Computed properties of TaMo3C4 (Pm-3m)

TaMo3C4 was built from TaC (Fm-3m) by replacing 75% of the Ta by V in an ordered pattern, then replacing V by Mo.

Method
The DFT code relaxed the cell in PBEsol, with the DFT code's soft PAW datasets, plane waves to 420 eV, Gaussian smearing of 0.1 eV. A copy was also relaxed with the machine-learned potential MACE-MPA-0.

Computing times, on virtual CPUs of a shared Intel Xeon (Granite Rapids) server
Method | k-points | One run
PBEsol | 9×9×9 | 15 s on 1 CPU
r2SCAN | 9×9×9 | 10 s on 1 CPU
MACE-MPA-0 | n/a | under 1 s on 1 CPU
One run is the wall time to compute the 8-atom cell from scratch, at fixed geometry with those k-points, plus any analysis of its bands, orbitals and charges, which differs between methods.

A machine-learned potential finds that this structure, once disturbed, distorts and gains at least 20 meV per atom. The density of states is a broadened average over interpolated bands, and can be 20% or more from the value at the Fermi level itself. The formation energy's elemental references include diamond-cubic C.

Structure
The crystal is cubic (Pm-3m). Its primitive cell in fractional coordinates:
a, b, c = 4.36, 4.36, 4.36 Å; α, β, γ = 90°, 90°, 90°
C 0.5 0.5 0.5
C 0.5 0 0
C 0 0.5 0
C 0 0 0.5
Mo 0 0 0
Mo 0 0.5 0.5
Mo 0.5 0 0.5
Ta 0.5 0.5 0

Stability
At 0 K, PBEsol finds it unstable, with imaginary vibration at the zone centre (down to 67i cm⁻¹).

Properties
Property | PBEsol | MACE-MPA-0
Formation energy (eV/atom) | −0.108 | −0.034
Volume per atom (Å³) | 10.36 | 10.68
Bulk modulus (GPa) | 355 | 360
Density of states at E_F (states/eV per atom) | 0.56 | n/a
Shear modulus (GPa) | 192 | 152
Highest phonon at Γ (cm⁻¹) | 628 | 396

It has no band gap in PBEsol, and the states at the Fermi level are mainly Mo d. With 12×12×12 k-points in place of 9×9×9, PBEsol gives a density of states at E_F of 0.50 states/eV per atom.